Relaxed structures: MnFe4Co2Ni

One point defect at a time was put into MnFe4Co2Ni: Mn vacancy; Ni vacancy; Mn-on-Ni antisite. The perfect cell has 32 atoms. Its lattice was held, and the atoms relaxed.

MnFe4Co2Ni (I4/mmm), spin-polarized, relaxed in r2SCAN:
{"group": "I4/mmm", "cell": {"a": 5.696, "c": 5.722}, "sites": [["Co", "4c", 0, 0.5, 0], ["Fe", "8f", 0.25, 0.25, 0.25], ["Mn", "2a", 0, 0, 0], ["Ni", "2b", 0, 0, 0.5]]}

A neutral Mn vacancy in MnFe4Co2Ni (I4/mmm), 32-atom cell, spin-polarized, relaxed in r2SCAN:
{"group": "I4/mmm", "cell": {"a": 8.055, "c": 11.445}, "sites": [["Co", "8f", 0.25, 0.25, 0.25], ["Co", "8h", 0.2482, 0.2482, 0.5], ["Fe", "16n", 0, 0.2378, 0.1193], ["Fe", "16n", 0, 0.2518, 0.3745], ["Mn", "2b", 0, 0, 0.5], ["Mn", "4d", 0, 0.5, 0.25], ["Ni", "4c", 0, 0.5, 0], ["Ni", "4e", 0, 0, 0.2542]]}

A neutral Mn vacancy in MnFe4Co2Ni (I4/mmm), 32-atom cell, spin-polarized, relaxed in PBEsol:
{"group": "I4/mmm", "cell": {"a": 7.935, "c": 11.222}, "sites": [["Co", "8f", 0.25, 0.25, 0.25], ["Co", "8h", 0.2477, 0.2477, 0.5], ["Fe", "16n", 0, 0.2408, 0.121], ["Fe", "16n", 0, 0.2529, 0.3739], ["Mn", "2b", 0, 0, 0.5], ["Mn", "4d", 0, 0.5, 0.25], ["Ni", "4c", 0, 0.5, 0], ["Ni", "4e", 0, 0, 0.2556]]}

A neutral Ni vacancy in MnFe4Co2Ni (I4/mmm), 32-atom cell, spin-polarized, relaxed in r2SCAN:
{"group": "I4/mmm", "cell": {"a": 8.055, "c": 11.445}, "sites": [["Co", "8f", 0.25, 0.25, 0.25], ["Co", "8h", 0.2466, 0.2466, 0.5], ["Fe", "16n", 0, 0.2394, 0.1193], ["Fe", "16n", 0, 0.2523, 0.3736], ["Mn", "4c", 0, 0.5, 0], ["Mn", "4e", 0, 0, 0.2536], ["Ni", "2b", 0, 0, 0.5], ["Ni", "4d", 0, 0.5, 0.25]]}

A neutral Ni vacancy in MnFe4Co2Ni (I4/mmm), 32-atom cell, spin-polarized, relaxed in PBEsol:
{"group": "I4/mmm", "cell": {"a": 7.935, "c": 11.222}, "sites": [["Co", "8f", 0.25, 0.25, 0.25], ["Co", "8h", 0.2465, 0.2465, 0.5], ["Fe", "16n", 0, 0.2397, 0.1201], ["Fe", "16n", 0, 0.2512, 0.3735], ["Mn", "4c", 0, 0.5, 0], ["Mn", "4e", 0, 0, 0.2533], ["Ni", "2b", 0, 0, 0.5], ["Ni", "4d", 0, 0.5, 0.25]]}

A neutral Mn-on-Ni antisite in MnFe4Co2Ni (I4/mmm), 32-atom cell, spin-polarized, relaxed in r2SCAN:
{"group": "I4/mmm", "cell": {"a": 8.055, "c": 11.445}, "sites": [["Co", "8f", 0.25, 0.25, 0.25], ["Co", "8h", 0.2493, 0.2493, 0.5], ["Fe", "16n", 0, 0.25, 0.375], ["Fe", "16n", 0, 0.2526, 0.1255], ["Mn", "2a", 0, 0, 0], ["Mn", "4c", 0, 0.5, 0], ["Mn", "4e", 0, 0, 0.2476], ["Ni", "2b", 0, 0, 0.5], ["Ni", "4d", 0, 0.5, 0.25]]}

A neutral Mn-on-Ni antisite in MnFe4Co2Ni (I4/mmm), 32-atom cell, spin-polarized, relaxed in PBEsol:
{"group": "I4/mmm", "cell": {"a": 7.935, "c": 11.222}, "sites": [["Co", "8f", 0.25, 0.25, 0.25], ["Co", "8h", 0.2481, 0.2481, 0.5], ["Fe", "16n", 0, 0.2479, 0.1239], ["Fe", "16n", 0, 0.2501, 0.3743], ["Mn", "2a", 0, 0, 0], ["Mn", "4c", 0, 0.5, 0], ["Mn", "4e", 0, 0, 0.2499], ["Ni", "2b", 0, 0, 0.5], ["Ni", "4d", 0, 0.5, 0.25]]}
